Relaxed structures: La2Au2Cu

In La2Au2Cu, every Au atom was replaced by Zn, Pd or Ag. Each began in the structure of La2Au2Cu, and the atoms and the lattice relaxed within its symmetry.

La2Au2Cu (C2/m), relaxed in PBEsol:
{"group": "C2/m", "cell": {"a": 10.658, "b": 4.358, "c": 11.168, "beta": 115.56}, "sites": [["Au", "4i", 0.0261, 0.5, 0.8821], ["Au", "4i", 0.1504, 0.5, 0.5671], ["Cu", "4i", 0.2141, 0.5, 0.3363], ["La", "4i", 0.018, 0, 0.3462], ["La", "4i", 0.1889, 0, 0.1168]]}

La2Au2Cu (C2/m), relaxed in HSE06:
{"group": "C2/m", "cell": {"a": 11.104, "b": 4.278, "c": 11.675, "beta": 115.81}, "sites": [["Au", "4i", 0.024, 0.5, 0.8807], ["Au", "4i", 0.1421, 0.5, 0.577], ["Cu", "4i", 0.219, 0.5, 0.3255], ["La", "4i", 0.0336, 0, 0.3521], ["La", "4i", 0.1874, 0, 0.1132]]}

La2Zn2Cu (C2/m), relaxed in HSE06:
{"group": "C2/m", "cell": {"a": 10.165, "b": 4.709, "c": 11.124, "beta": 116.09}, "sites": [["Cu", "4i", 0.2254, 0.5, 0.3509], ["La", "4i", 0.0157, 0, 0.337], ["La", "4i", 0.2081, 0, 0.1097], ["Zn", "4i", 0.0106, 0.5, 0.1183], ["Zn", "4i", 0.1486, 0.5, 0.5624]]}

La2Pd2Cu (C2/m), relaxed in PBEsol:
{"group": "C2/m", "cell": {"a": 10.813, "b": 4.231, "c": 10.92, "beta": 118.0}, "sites": [["Cu", "4i", 0.2149, 0.5, 0.3378], ["La", "4i", 0.0227, 0, 0.3454], ["La", "4i", 0.1875, 0, 0.1123], ["Pd", "4i", 0.0323, 0.5, 0.8868], ["Pd", "4i", 0.1441, 0.5, 0.567]]}

La2Pd2Cu (C2/m), relaxed in HSE06:
{"group": "C2/m", "cell": {"a": 11.037, "b": 4.28, "c": 11.358, "beta": 118.68}, "sites": [["Cu", "4i", 0.222, 0.5, 0.324], ["La", "4i", 0.0402, 0, 0.3554], ["La", "4i", 0.1889, 0, 0.1081], ["Pd", "4i", 0.03, 0.5, 0.8864], ["Pd", "4i", 0.14, 0.5, 0.5805]]}

La2Ag2Cu (C2/m), relaxed in PBEsol:
{"group": "C2/m", "cell": {"a": 10.533, "b": 4.43, "c": 11.196, "beta": 114.57}, "sites": [["Ag", "4i", 0.0184, 0.5, 0.8829], ["Ag", "4i", 0.1513, 0.5, 0.5587], ["Cu", "4i", 0.2178, 0.5, 0.336], ["La", "4i", 0.0158, 0, 0.3442], ["La", "4i", 0.1942, 0, 0.1207]]}

La2Ag2Cu (C2/m), relaxed in HSE06:
{"group": "C2/m", "cell": {"a": 10.81, "b": 4.301, "c": 11.907, "beta": 112.94}, "sites": [["Ag", "4i", 0.0191, 0.5, 0.8844], ["Ag", "4i", 0.1533, 0.5, 0.5583], ["Cu", "4i", 0.2131, 0.5, 0.3265], ["La", "4i", 0.0168, 0, 0.344], ["La", "4i", 0.1932, 0, 0.1171]]}

La2Pd2Cu (C2/m), held on the lattice of La2Au2Cu, relaxed in r2SCAN:
{"group": "C2/m", "cell": {"a": 11.167, "b": 4.283, "c": 11.617, "beta": 117.13}, "sites": [["Cu", "4i", 0.2296, 0.5, 0.3179], ["La", "4i", 0.0497, 0, 0.3602], ["La", "4i", 0.1886, 0, 0.1079], ["Pd", "4i", 0.0201, 0.5, 0.882], ["Pd", "4i", 0.1362, 0.5, 0.5853]]}

La2Pd2Cu (C2/m), held on the lattice of La2Au2Cu, relaxed in PBEsol:
{"group": "C2/m", "cell": {"a": 10.656, "b": 4.358, "c": 11.169, "beta": 115.54}, "sites": [["Cu", "4i", 0.2196, 0.5, 0.3352], ["La", "4i", 0.0286, 0, 0.3506], ["La", "4i", 0.1899, 0, 0.1141], ["Pd", "4i", 0.0247, 0.5, 0.8839], ["Pd", "4i", 0.1457, 0.5, 0.5676]]}

La2Pd2Cu (C2/m), held on the lattice of La2Au2Cu, relaxed in HSE06:
{"group": "C2/m", "cell": {"a": 11.07, "b": 4.276, "c": 11.69, "beta": 115.65}, "sites": [["Cu", "4i", 0.2268, 0.5, 0.3204], ["La", "4i", 0.0436, 0, 0.3587], ["La", "4i", 0.187, 0, 0.1094], ["Pd", "4i", 0.0207, 0.5, 0.8825], ["Pd", "4i", 0.136, 0.5, 0.5816]]}
